Relaxed structures: TaNbGe4

One point defect at a time was put into TaNbGe4: Ge vacancy (next to 5 Ge, 3 Nb and 2 Ta); Ta-on-Nb antisite. The perfect cell has 48 atoms. Its lattice was held, and the atoms relaxed.

TaNbGe4 (C2/m), relaxed in PBEsol:
{"group": "C2/m", "cell": {"a": 9.105, "b": 3.357, "c": 6.726, "beta": 111.68}, "sites": [["Ge", "4i", 0.1641, 0.5, 0.3326], ["Ge", "4i", 0.1641, 0.5, 0.8316], ["Nb", "2c", 0, 0, 0.5], ["Ta", "2a", 0, 0, 0]]}

A neutral Ge vacancy (next to 5 Ge, 3 Nb and 2 Ta) in TaNbGe4 (C2/m), 48-atom cell, relaxed in r2SCAN:
47
Lattice="6.629 0 6.2826 -2.5049 6.758 6.2912 -2.5049 -6.758 6.2912" pbc="T T T"
Ge -0.588 -1.688 5.238
Ge 3.866 0 5.182
Ge -0.588 1.688 5.238
Ta -2.499 -3.382 6.294
Ta 2.066 -1.698 6.314
Ta 6.602 0 6.276
Ta 2.066 1.698 6.314
Ta -2.499 3.382 6.294
Ge 0.136 -3.381 7.343
Ge 4.707 -1.685 7.325
Ge 0.179 0 7.291
Ge 4.707 1.685 7.325
Ge 0.136 3.381 7.343
Ge -1.844 -5.071 8.368
Ge 2.73 -3.385 8.379
Ge -1.832 -1.688 8.39
Ge 2.753 0 8.398
Ge -1.832 1.688 8.39
Ge 2.73 3.385 8.379
Ge -1.844 5.071 8.368
Nb 0.823 -5.056 9.42
Nb 5.374 -3.363 9.427
Nb 0.815 -1.693 9.423
Nb 5.32 0 9.404
Nb 0.815 1.693 9.423
Nb 5.374 3.363 9.427
Nb 0.823 5.056 9.42
Ge 3.452 -5.072 10.493
Ge -1.089 -3.444 10.5
Ge 3.462 -1.698 10.491
Ge -1.083 0 10.501
Ge 3.462 1.698 10.491
Ge -1.089 3.444 10.5
Ge 3.452 5.072 10.493
Ge 1.486 -3.371 11.521
Ge -3.083 -1.685 11.521
Ge 1.47 0 11.52
Ge -3.083 1.685 11.521
Ge 1.486 3.371 11.521
Ta -0.441 -1.697 12.586
Ta 4.117 0 12.564
Ta -0.441 1.697 12.586
Ge 2.213 -1.7 13.635
Ge 2.213 1.7 13.635
Ge -2.371 0 13.694
Ge 0.233 0 14.663
Nb 2.87 0 15.718

A neutral Ge vacancy (next to 5 Ge, 3 Nb and 2 Ta) in TaNbGe4 (C2/m), 48-atom cell, relaxed in PBEsol:
47
Lattice="6.6174 0 6.2534 -2.4879 6.7134 6.2487 -2.4879 -6.7134 6.2487" pbc="T T T"
Ge -0.564 -1.665 5.195
Ge 3.89 0 5.163
Ge -0.564 1.665 5.195
Ta 6.594 0 6.247
Ta -2.483 -3.36 6.251
Ta 2.066 -1.675 6.264
Ta 2.066 1.675 6.264
Ta -2.483 3.36 6.251
Ge 0.144 -3.358 7.299
Ge 4.704 -1.677 7.29
Ge 0.176 0 7.263
Ge 4.704 1.677 7.29
Ge 0.144 3.358 7.299
Ge -1.82 -5.049 8.334
Ge 2.73 -3.359 8.33
Ge -1.814 -1.679 8.336
Ge -1.814 1.679 8.336
Ge 2.73 3.359 8.33
Ge -1.82 5.049 8.334
Ge 2.755 0 8.35
Nb 0.827 -5.03 9.369
Nb 5.37 -3.344 9.377
Nb 0.826 -1.683 9.367
Nb 5.313 0 9.354
Nb 0.826 1.683 9.367
Nb 5.37 3.344 9.377
Nb 0.827 5.03 9.369
Ge 3.456 -5.038 10.429
Ge -1.075 -3.406 10.429
Ge 3.465 -1.688 10.43
Ge -1.068 0 10.432
Ge 3.465 1.688 10.43
Ge -1.075 3.406 10.429
Ge 3.456 5.038 10.429
Ge -3.055 -1.676 11.445
Ge 1.484 0 11.448
Ge -3.055 1.676 11.445
Ge 1.499 -3.351 11.45
Ge 1.499 3.351 11.45
Ta -0.422 -1.685 12.507
Ta 4.123 0 12.494
Ta -0.422 1.685 12.507
Ge 2.22 -1.687 13.555
Ge -2.341 0 13.593
Ge 2.22 1.687 13.555
Ge 0.253 0 14.577
Nb 2.883 0 15.624

A neutral Ta-on-Nb antisite in TaNbGe4 (C2/m), 48-atom cell, relaxed in r2SCAN:
{"group": "C2/m", "cell": {"a": 13.543, "b": 13.516, "c": 9.133, "beta": 111.75}, "sites": [["Ge", "4i", 0.0841, 0, 0.3361], ["Ge", "4i", 0.0842, 0.5, 0.3363], ["Ge", "4i", 0.1659, 0.5, 0.6639], ["Ge", "4i", 0.1662, 0, 0.664], ["Ge", "8j", 0.084, 0.375, 0.8361], ["Ge", "8j", 0.084, 0.1251, 0.8361], ["Ge", "8j", 0.0842, 0.2501, 0.3362], ["Ge", "8j", 0.1658, 0.375, 0.1637], ["Ge", "8j", 0.1659, 0.1251, 0.1638], ["Ge", "8j", 0.166, 0.25, 0.6638], ["Nb", "2b", 0, 0.5, 0], ["Nb", "4g", 0, 0.2496, 0], ["Nb", "8j", 0.2499, 0.125, 0.4998], ["Ta", "2a", 0, 0, 0], ["Ta", "4e", 0.25, 0.25, 0], ["Ta", "4h", 0, 0.1249, 0.5], ["Ta", "4h", 0, 0.375, 0.5], ["Ta", "4i", 0.2496, 0, 0.9999]]}

A neutral Ta-on-Nb antisite in TaNbGe4 (C2/m), 48-atom cell, relaxed in PBEsol:
{"group": "C2/m", "cell": {"a": 13.452, "b": 13.427, "c": 9.105, "beta": 111.67}, "sites": [["Ge", "4i", 0.0843, 0, 0.336], ["Ge", "4i", 0.0843, 0.5, 0.336], ["Ge", "4i", 0.1662, 0.5, 0.6641], ["Ge", "4i", 0.1664, 0, 0.6642], ["Ge", "8j", 0.0837, 0.375, 0.8359], ["Ge", "8j", 0.0839, 0.1252, 0.8358], ["Ge", "8j", 0.0843, 0.2501, 0.3359], ["Ge", "8j", 0.1657, 0.375, 0.164], ["Ge", "8j", 0.1659, 0.1252, 0.1642], ["Ge", "8j", 0.1662, 0.25, 0.664], ["Nb", "2b", 0, 0.5, 0], ["Nb", "4g", 0, 0.2497, 0], ["Nb", "8j", 0.2499, 0.125, 0.4998], ["Ta", "2a", 0, 0, 0], ["Ta", "4e", 0.25, 0.25, 0], ["Ta", "4h", 0, 0.1249, 0.5], ["Ta", "4h", 0, 0.375, 0.5], ["Ta", "4i", 0.2496, 0, 0.9999]]}
